Relaxed structures: NaMnAs

In NaMnAs, every Na atom was replaced by Li or V. Each began in the structure of NaMnAs, and the atoms and the lattice relaxed within its symmetry.

NaMnAs (P4/nmm), spin-polarized, relaxed in r2SCAN (VASP):
{"group": "P4/nmm", "origin": 2, "cell": {"a": 4.174, "c": 7.058}, "sites": [["As", "2c", 0.25, 0.25, 0.7874], ["Mn", "2a", 0.25, 0.75, 0], ["Na", "2c", 0.25, 0.25, 0.3565]]}

LiMnAs (P4/nmm), spin-polarized, relaxed in r2SCAN (VASP):
{"group": "P4/nmm", "origin": 2, "cell": {"a": 4.008, "c": 6.488}, "sites": [["As", "2c", 0.25, 0.25, 0.7604], ["Li", "2c", 0.25, 0.25, 0.3546], ["Mn", "2a", 0.25, 0.75, 0]]}

LiMnAs (P4/nmm), spin-polarized, relaxed in PBE (SIESTA):
{"group": "P4/nmm", "origin": 2, "cell": {"a": 3.946, "c": 6.464}, "sites": [["As", "2c", 0.25, 0.25, 0.7564], ["Li", "2c", 0.25, 0.25, 0.3445], ["Mn", "2a", 0.25, 0.75, 0]]}

VMnAs (P4/nmm), relaxed in PBEsol (VASP) (doubtful):
{"group": "P4/nmm", "origin": 2, "cell": {"a": 3.583, "c": 5.998}, "sites": [["As", "2c", 0.25, 0.25, 0.7316], ["Mn", "2a", 0.25, 0.75, 0], ["V", "2c", 0.25, 0.25, 0.3154]]}

VMnAs (P4/nmm), relaxed in PBE (GPAW) (doubtful):
{"group": "P4/nmm", "origin": 2, "cell": {"a": 3.645, "c": 6.051}, "sites": [["As", "2c", 0.25, 0.25, 0.7307], ["Mn", "2a", 0.25, 0.75, 0], ["V", "2c", 0.25, 0.25, 0.3131]]}

VMnAs (P4/nmm), relaxed in r2SCAN (VASP) (doubtful):
{"group": "P4/nmm", "origin": 2, "cell": {"a": 3.724, "c": 5.763}, "sites": [["As", "2c", 0.25, 0.25, 0.7289], ["Mn", "2a", 0.25, 0.75, 0], ["V", "2c", 0.25, 0.25, 0.2902]]}
